Crystal record: WNbO4 (Imm2)

This crystal was modelled from WTiO4 (Pmn21; itself made from TiO2 by substitution) by replacing Ti by Mo, then replacing Mo by Nb.

How was it computed?
Structure relaxed by PBEsol in our DFT code. Also run on that structure: the hybrid HSE06 (VASP).

Computing times, on virtual CPUs of a shared Intel Xeon server
Method | k-points | One run
PBEsol (our DFT code) | 12×12×12 | 3.3 min on 1 CPU
r2SCAN (GPAW) | 12×12×12 | not given
HSE06 (VASP) | 10×10×10 | not given
PBEsol+DMFT (w2dynamics) | 10×10×10 | not given
One run is the wall time to compute the 6-atom cell from scratch, at fixed geometry with those k-points, plus any analysis of its bands, orbitals and charges, which differs between methods. HSE06 (VASP) takes its exact exchange from every second k-point along each axis. DMFT's k-points and times are for primitive cells, which can have fewer atoms, and one run covers its bands and all the iterations of its loop.

The cell's proportions changed by 30% as it relaxed. PBEsol: This metal's phonons change too much with the k-mesh or smearing to give. HSE06 tends to make a metal's bands too wide and its moments too large, so a GGA is often nearer to measurement. The density of states is a broadened average over interpolated bands, and can be 20% or more from the value at the Fermi level itself.

Where are the atoms?
data_WNbO4
_symmetry_space_group_name_H-M 'Imm2'
_symmetry_Int_Tables_number 44
_cell_length_a 4.109
_cell_length_b 6.745
_cell_length_c 7.15
_cell_angle_alpha 90
_cell_angle_beta 90
_cell_angle_gamma 90
loop_
_atom_site_label
_atom_site_fract_x
_atom_site_fract_y
_atom_site_fract_z
O1 0 0 0.146
O2 0 0.2546 0.7485
O3 0 0.5 0.3576
Nb1 0 0 0.8696
W1 0.5 0 0.1297

What does the calculation predict?
Property | PBEsol | HSE06
Formation energy (eV/atom) | −2.013 | n/a
Volume per atom (Å³) | 16.51 | n/a
Density of states at E_F (states/eV per atom) | 0.36 | 0.19

It has no band gap in PBEsol, and the states at the Fermi level are mainly W d and Nb d. It has none in HSE06 either. r2SCAN in our DFT code has no result, as its cell changes shape by over a third as it relaxes. The hybrid HSE06 in our DFT code has no result, as it relaxes the parent to another structure. Dynamical mean-field theory (PBEsol+DMFT in w2dynamics; U = 3.1 eV and J = 0.48 eV on Nb d; a static U of 8 eV on O p) describes the paramagnet at 600 K. Such results depend on U and J, and some true Mott insulators stay metals. The paramagnet is a Fermi liquid. It has a mass enhancement of 1.0 and no large unscreened d moment.

What is known of its stability?
At 0 K, PBEsol finds it unstable, with imaginary vibration at the zone centre (down to 125i cm⁻¹).